Relaxed structures: CoAg

The amount of Au in CoAg was varied, by putting it in place of one Ag atom (site 3 of 3) in cells of 48 and 12 atoms. In each cell the atoms and the lattice relaxed.

CoAg (P-3m1), spin-polarized, relaxed in PBEsol:
{"group": "P-3m1", "cell": {"a": 2.678, "c": 26.342}, "sites": [["Ag", "2c", 0, 0, 0.1787], ["Ag", "2d", "1/3", "2/3", 0.0843], ["Ag", "2d", "1/3", "2/3", 0.7266], ["Co", "1a", 0, 0, 0], ["Co", "1b", 0, 0, 0.5], ["Co", "2c", 0, 0, 0.3589], ["Co", "2d", "1/3", "2/3", 0.428]]}

Au substituting for Ag (site 3 of 3) in CoAg (P-3m1), 4.17% Au, spin-polarized, relaxed in PBEsol:
{"group": "P3m1", "cell": {"a": 5.359, "c": 26.342}, "sites": [["Ag", "1a", 0, 0, 0.9168], ["Ag", "1b", "1/3", "2/3", 0.0855], ["Ag", "1b", "1/3", "2/3", 0.7265], ["Ag", "1c", "2/3", "1/3", 0.1775], ["Ag", "1c", "2/3", "1/3", 0.821], ["Ag", "3d", 0.1665, 0.3329, 0.1787], ["Ag", "3d", 0.1666, 0.3332, 0.8213], ["Ag", "3d", 0.3331, 0.1666, 0.0837], ["Ag", "3d", 0.3333, 0.1666, 0.7266], ["Ag", "3d", 0.5001, 0.0001, 0.9153], ["Ag", "3d", 0.5001, 0.0002, 0.2731], ["Au", "1a", 0, 0, 0.2749], ["Co", "1a", 0, 0, 0.572], ["Co", "1b", "1/3", "2/3", 0.4279], ["Co", "1c", "2/3", "1/3", 0.3593], ["Co", "1c", "2/3", "1/3", 0.5001], ["Co", "1c", "2/3", "1/3", 0.6412], ["Co", "1c", "2/3", "1/3", 0.9996], ["Co", "3d", 0.0001, 0.5001, 0.5721], ["Co", "3d", 0.1657, 0.3314, 0.3589], ["Co", "3d", 0.1663, 0.3326, 0.6411], ["Co", "3d", 0.1669, 0.3339, 0.5001], ["Co", "3d", 0.1701, 0.3403, 0], ["Co", "3d", 0.333, 0.1665, 0.4282]]}

Au substituting for Ag (site 3 of 3) in CoAg (P-3m1), 16.7% Au, spin-polarized, relaxed in PBEsol:
12
Lattice="2.6859 0 0 -1.3429 2.326 0 0 0 26.3406" pbc="T T T"
Ag 0 1.551 2.203
Ag 0 0 4.676
Au 1.343 0.775 7.22
Co 0 0 9.472
Co 0 1.551 11.29
Co 0 0 13.182
Co 1.343 0.775 15.074
Co 0 0 16.891
Ag 0 1.551 19.138
Ag 0 0 21.628
Ag 1.343 0.775 24.112
Co 0 0 26.328
